Relaxed structures: Ga5P4As

In Ga5P4As, every P atom was replaced by N or Sb. Each began in the structure of Ga5P4As, and the atoms and the lattice relaxed within its symmetry.

Ga5P4As (R3m), relaxed in LDA (VASP):
{"group": "R3m", "cell": {"a": 3.846, "c": 47.11}, "sites": [["As", "3a", 0, 0, 0.7501], ["Ga", "3a", 0, 0, 0.2008], ["Ga", "3a", 0, 0, 0.3983], ["Ga", "3a", 0, 0, 0.6], ["Ga", "3a", 0, 0, 0.8016], ["Ga", "3a", 0, 0, 0.9992], ["P", "3a", 0, 0, 0.1511], ["P", "3a", 0, 0, 0.3488], ["P", "3a", 0, 0, 0.5504], ["P", "3a", 0, 0, 0.9496]]}

Ga5P4As (R3m), relaxed in PBE (SIESTA):
{"group": "R3m", "cell": {"a": 3.951, "c": 48.428}, "sites": [["As", "3a", 0, 0, 0.2499], ["Ga", "3a", 0, 0, 0.0008], ["Ga", "3a", 0, 0, 0.1984], ["Ga", "3a", 0, 0, 0.4], ["Ga", "3a", 0, 0, 0.6017], ["Ga", "3a", 0, 0, 0.7992], ["P", "3a", 0, 0, 0.0504], ["P", "3a", 0, 0, 0.4496], ["P", "3a", 0, 0, 0.6512], ["P", "3a", 0, 0, 0.8488]]}

Ga5N4As (R3m), relaxed in LDA (VASP):
{"group": "R3m", "cell": {"a": 3.251, "c": 42.056}, "sites": [["As", "3a", 0, 0, 0.247], ["Ga", "3a", 0, 0, 0.0069], ["Ga", "3a", 0, 0, 0.1882], ["Ga", "3a", 0, 0, 0.4006], ["Ga", "3a", 0, 0, 0.6134], ["Ga", "3a", 0, 0, 0.7943], ["N", "3a", 0, 0, 0.0528], ["N", "3a", 0, 0, 0.4468], ["N", "3a", 0, 0, 0.659], ["N", "3a", 0, 0, 0.8409]]}

Ga5N4As (R3m), relaxed in PBE (SIESTA):
{"group": "R3m", "cell": {"a": 3.366, "c": 42.79}, "sites": [["As", "3a", 0, 0, 0.2479], ["Ga", "3a", 0, 0, 0.0065], ["Ga", "3a", 0, 0, 0.1883], ["Ga", "3a", 0, 0, 0.4005], ["Ga", "3a", 0, 0, 0.6128], ["Ga", "3a", 0, 0, 0.7943], ["N", "3a", 0, 0, 0.0527], ["N", "3a", 0, 0, 0.447], ["N", "3a", 0, 0, 0.6586], ["N", "3a", 0, 0, 0.8414]]}

Ga5Sb4As (R3m), relaxed in LDA (VASP):
{"group": "R3m", "cell": {"a": 4.228, "c": 51.695}, "sites": [["As", "3a", 0, 0, 0.2501], ["Ga", "3a", 0, 0, 0.203], ["Ga", "3a", 0, 0, 0.4001], ["Ga", "3a", 0, 0, 0.5969], ["Ga", "3a", 0, 0, 0.8016], ["Ga", "3a", 0, 0, 0.9986], ["Sb", "3a", 0, 0, 0.0492], ["Sb", "3a", 0, 0, 0.4507], ["Sb", "3a", 0, 0, 0.6478], ["Sb", "3a", 0, 0, 0.8521]]}

Ga5Sb4As (R3m), relaxed in PBE (SIESTA):
{"group": "R3m", "cell": {"a": 4.362, "c": 53.307}, "sites": [["As", "3a", 0, 0, 0.25], ["Ga", "3a", 0, 0, 0.2028], ["Ga", "3a", 0, 0, 0.4], ["Ga", "3a", 0, 0, 0.597], ["Ga", "3a", 0, 0, 0.8015], ["Ga", "3a", 0, 0, 0.9986], ["Sb", "3a", 0, 0, 0.0493], ["Sb", "3a", 0, 0, 0.4507], ["Sb", "3a", 0, 0, 0.648], ["Sb", "3a", 0, 0, 0.8521]]}
